Relaxed structures: Sb2Te3

In Sb2Te3, one Sb atom in 12 was replaced by Cd, Sn or Pb. All runs used one cell of 30 atoms, in which the atoms and the lattice relaxed.

Sb2Te3 (Fdd2), relaxed in r2SCAN:
{"group": "Fdd2", "cell": {"a": 13.398, "b": 13.566, "c": 7.869}, "sites": [["Sb", "16b", 0.0558, 0.3741, 0.4988], ["Te", "8a", 0, 0, 0.3181], ["Te", "16b", 0.1008, 0.3035, 0.1322]]}

Sb2Te3 (Fdd2), relaxed in PBEsol:
{"group": "Fdd2", "cell": {"a": 13.126, "b": 13.482, "c": 7.428}, "sites": [["Sb", "16b", 0.0545, 0.3724, 0.5025], ["Te", "8a", 0, 0, 0.3365], ["Te", "16b", 0.0997, 0.303, 0.1194]]}

Cd substituting for Sb in Sb2Te3 (Fdd2), 1 in 12, relaxed in r2SCAN (doubtful: the cells may differ in a second way, such as a distortion that only some of them made, so their differences needn't come from the stated change):
30
Lattice="-6.7426 -6.9195 0.0534 -6.8443 7.016 0.022 6.8575 -0.0235 -11.321" pbc="T T T"
Sb -0.656 -5.332 -11.21
Te -3.57 -3.211 -10.628
Te -1.431 2.859 -10.365
Te 1.398 -2.754 -10.286
Sb -4.222 1.717 -9.308
Sb -2.861 5.102 -9.317
Te -6.605 0.004 -8.76
Te 1.883 0.683 -8.561
Te -2.262 -0.569 -8.432
Sb -0.699 1.622 -7.623
Cd 0.969 -1.874 -7.217
Te -3.476 3.503 -6.869
Te -1.038 -3.971 -6.77
Te -5.175 -2.775 -6.463
Sb -4.159 -5.367 -5.775
Sb -2.586 -1.848 -5.582
Te 0.22 0.137 -5.036
Te -8.5 -0.627 -4.763
Te -4.488 0.668 -4.663
Sb -7.497 1.964 -3.961
Sb -6.042 -1.489 -3.55
Te -3.041 -3.704 -3.172
Te -5.315 4.28 -2.904
Te -1.355 2.945 -2.706
Sb -4.156 1.71 -1.922
Sb -9.543 -1.736 -1.704
Te -6.683 0.331 -1.271
Te -2.219 -0.629 -0.935
Te -11.805 0.845 -0.893
Sb -6.182 5.203 0.006

Cd substituting for Sb in Sb2Te3 (Fdd2), 1 in 12, relaxed in PBEsol:
30
Lattice="-6.4652 -6.7979 0.0101 -6.5048 6.836 -0.0203 6.4774 0.005 -10.8581" pbc="T T T"
Sb -0.711 -5.066 -10.782
Sb 0.626 5.114 -10.841
Te -3.265 -3.306 -10.179
Te -1.376 2.725 -10.095
Te 1.149 -2.647 -9.854
Sb -2.656 5.083 -8.99
Sb -4.026 1.679 -8.941
Te -2.12 -0.641 -8.308
Te -6.525 0.051 -8.337
Te 1.991 0.709 -8.265
Sb -0.642 1.621 -7.351
Cd 0.895 -1.798 -6.988
Te -1.144 -3.996 -6.462
Te -3.239 3.405 -6.5
Te -5.174 -2.687 -6.426
Sb -3.903 -5.132 -5.503
Sb -2.51 -1.648 -5.482
Te 0.087 -0.014 -4.815
Te -8.411 -0.68 -4.666
Te -4.481 0.728 -4.616
Sb -7.206 1.778 -3.66
Sb -5.758 -1.691 -3.607
Te -3.189 -3.382 -2.975
Te -1.271 2.737 -2.77
Te -5.22 4.144 -2.807
Sb -9.027 -1.643 -1.774
Sb -3.961 1.707 -1.791
Te -6.482 0.066 -1.142
Te -2.03 -0.703 -0.951
Te -11.051 0.765 -0.95

Sn substituting for Sb in Sb2Te3 (Fdd2), 1 in 12, relaxed in r2SCAN (doubtful: the cells may differ in a second way, such as a distortion that only some of them made, so their differences needn't come from the stated change):
30
Lattice="-6.6729 -6.9845 0.0244 -6.6519 6.9647 -0.0498 6.6399 0.0696 -11.4862" pbc="T T T"
Te -3.506 -3.263 -10.902
Te -1.212 2.898 -10.564
Te 1.418 -2.691 -10.509
Sb -4.109 1.69 -9.643
Sb -2.674 5.126 -9.514
Te -6.536 0.176 -9.015
Te -2.016 -0.623 -8.628
Te 1.998 0.804 -8.589
Sb -0.696 1.699 -7.69
Sn 0.706 -1.793 -7.626
Te -3.414 3.514 -7.111
Te -1.227 -4.103 -6.68
Te -5.261 -2.708 -6.658
Sb -4.111 -5.36 -5.788
Sb -2.652 -1.854 -5.686
Te 0.099 0.189 -5.144
Te -8.744 -0.685 -4.873
Te -4.744 0.774 -4.766
Sb -7.394 1.606 -3.886
Sb -5.916 -1.848 -3.813
Te -3.435 -3.311 -3.193
Te -1.248 2.846 -2.904
Te -5.301 4.247 -2.897
Sb -9.369 -1.881 -1.928
Sb -4.149 1.636 -1.928
Te -6.562 0.109 -1.325
Te -11.425 0.757 -1.011
Te -2.12 -0.609 -0.929
Sb -7.374 -5.32 -0.005
Sb -5.942 5.162 -0.041

Sn substituting for Sb in Sb2Te3 (Fdd2), 1 in 12, relaxed in PBEsol:
30
Lattice="-6.5 -6.7823 -0.0104 -6.5138 6.7956 -0.019 6.4805 -0.0001 -11.02" pbc="T T T"
Sb -0.734 -5.059 -11.012
Sb 0.66 5.082 -11.026
Te -3.304 -3.317 -10.385
Te 1.282 -2.682 -10.187
Te -1.29 2.69 -10.177
Sb -3.986 1.677 -9.2
Sb -2.599 5.11 -9.16
Te -6.521 0.01 -8.553
Te -2.003 -0.698 -8.333
Te 1.992 0.732 -8.318
Sn 0.712 -1.75 -7.317
Sb -0.726 1.691 -7.328
Te -3.28 3.37 -6.704
Te -1.257 -4.095 -6.492
Te -5.219 -2.686 -6.483
Sb -3.964 -5.142 -5.532
Sb -2.534 -1.673 -5.501
Te -0.035 0.037 -4.821
Te -8.461 -0.719 -4.712
Te -4.532 0.718 -4.652
Sb -5.787 -1.723 -3.659
Sb -7.24 1.713 -3.681
Te -3.245 -3.372 -3.009
Te -5.243 4.117 -2.854
Te -1.292 2.692 -2.822
Sb -9.069 -1.67 -1.85
Sb -3.996 1.684 -1.821
Te -6.526 0.023 -1.174
Te -2.009 -0.683 -0.967
Te -11.073 0.738 -1.027

Pb substituting for Sb in Sb2Te3 (Fdd2), 1 in 12, relaxed in r2SCAN (doubtful: the cells may differ in a second way, such as a distortion that only some of them made, so their differences needn't come from the stated change):
30
Lattice="-6.6645 -7.0714 0.0987 -6.6672 7.075 0.0564 6.7957 0.0313 -11.5025" pbc="T T T"
Sb -0.51 -5.365 -11.39
Te -3.383 -3.354 -10.783
Te -1.015 2.944 -10.578
Te 1.654 -2.769 -10.466
Sb -3.891 1.679 -9.565
Sb -2.457 5.081 -9.356
Te -6.306 0.235 -8.857
Te -1.943 -0.712 -8.653
Te 2.197 0.752 -8.488
Sb -0.543 1.567 -7.681
Pb 0.895 -1.945 -7.486
Te -3.086 3.391 -7.011
Te -1.317 -4.196 -6.611
Te -5.31 -2.75 -6.568
Sb -2.667 -1.879 -5.708
Sb -4.086 -5.421 -5.648
Te 0.056 0.291 -5.068
Te -8.828 -0.612 -4.679
Te -4.787 0.817 -4.698
Sb -5.887 -1.862 -3.733
Sb -7.373 1.625 -3.713
Te -3.425 -3.233 -3.114
Te -1.263 2.977 -2.875
Te -5.299 4.342 -2.805
Sb -4.09 1.673 -1.857
Sb -9.356 -1.876 -1.751
Te -6.483 0.124 -1.208
Te -2.134 -0.547 -0.897
Te -11.437 0.794 -0.891
Sb -5.942 5.226 0.005

Pb substituting for Sb in Sb2Te3 (Fdd2), 1 in 12, relaxed in PBEsol:
30
Lattice="-6.5108 -6.8072 0.0343 -6.5505 6.846 0.0495 6.6026 -0.0327 -10.953" pbc="T T T"
Sb -0.599 -5.098 -10.883
Sb 0.767 5.097 -10.897
Te -3.209 -3.37 -10.227
Te 1.438 -2.711 -10.111
Te -1.191 2.708 -10.123
Sb -3.878 1.663 -9.086
Sb -2.494 5.082 -9.019
Te -6.384 0.044 -8.375
Te -1.969 -0.747 -8.306
Te 2.118 0.69 -8.218
Sb -0.611 1.608 -7.314
Pb 0.839 -1.873 -7.124
Te -3.063 3.297 -6.57
Te -1.345 -4.145 -6.426
Te -5.247 -2.715 -6.38
Sb -2.538 -1.666 -5.467
Sb -3.991 -5.164 -5.395
Te -0.086 0.091 -4.701
Te -8.496 -0.686 -4.578
Te -4.581 0.736 -4.593
Sb -5.783 -1.715 -3.569
Sb -7.259 1.747 -3.568
Te -3.219 -3.333 -2.925
Te -1.317 2.764 -2.781
Te -5.247 4.151 -2.777
Sb -3.995 1.714 -1.765
Sb -9.078 -1.642 -1.724
Te -6.511 0.04 -1.083
Te -1.988 -0.667 -0.952
Te -11.133 0.772 -0.955
